Relaxed structures: Pb4S2SeTe

The amount of As in Pb4S2SeTe was varied, by putting it in place of one S atom (site 2 of 2) in cells of 32 and 16 atoms. In each cell the atoms and the lattice relaxed.

As substituting for S (site 2 of 2) in Pb4S2SeTe (Cm), 12.5% As, relaxed in PBE (VASP) (doubtful):
32
Lattice="-7.2476 -6.5306 -0.0384 -6.0209 2.2341 -7.6692 8.5578 -2.2123 -7.5524" pbc="T T T"
Te 0.629 -2.222 -14.193
Pb -1.637 -4.325 -13.497
Se -3.408 -6.561 -12.253
Se -3.435 -2.202 -12.262
Pb -5.441 -4.274 -11.344
Pb 1.841 -2.115 -11.304
S 0.022 -4.431 -10.303
S 0.018 -0.09 -10.34
Pb -9.321 -4.206 -9.689
Pb -2.024 -6.428 -9.618
Pb -2.031 -2.05 -9.63
S -3.858 -0.002 -8.573
S -3.861 -4.384 -8.529
S 3.419 -2.233 -8.496
Pb -5.905 -6.507 -7.865
Pb -5.915 -2.126 -7.911
Pb 1.376 -4.373 -7.836
Te -7.889 -4.343 -6.672
Te -0.616 -6.595 -6.556
Te -0.657 -2.189 -6.559
Pb -2.913 -4.344 -5.868
Pb -2.918 0.028 -5.914
Pb 4.351 -2.197 -5.82
Se -4.682 -6.596 -4.703
Se -4.679 -2.181 -4.704
Pb -6.723 -4.293 -3.704
Pb 0.554 -2.129 -3.694
S -1.252 -4.402 -2.72
S -1.249 0.012 -2.735
Pb -3.356 -2.079 -2.015
As -5.162 -4.374 -0.998
Pb -7.165 -6.472 -0.285

As substituting for S (site 2 of 2) in Pb4S2SeTe (Cm), 25% As, relaxed in PBE (VASP) (doubtful):
16
Lattice="7.3162 -2.168 0.011 -1.3192 4.3352 7.5172 -1.3227 -4.3489 7.5244" pbc="T T T"
Se 1.25 0.002 2.853
Pb 6.561 -4.343 3.919
Pb 6.551 -0.024 3.944
S 4.747 -2.18 4.792
Pb 2.639 -0.019 5.551
S 0.83 -2.173 6.623
As 0.802 2.161 6.571
Pb -1.18 0.005 7.321
Te 4.041 -4.332 8.503
Te 4.071 0 8.509
Pb 1.807 2.169 9.345
Pb 1.837 -2.165 9.385
Se -0.049 0.004 10.402
S 3.362 -2.173 12.281
Pb 1.323 -0.028 13.102
Pb -2.515 -0.022 14.839
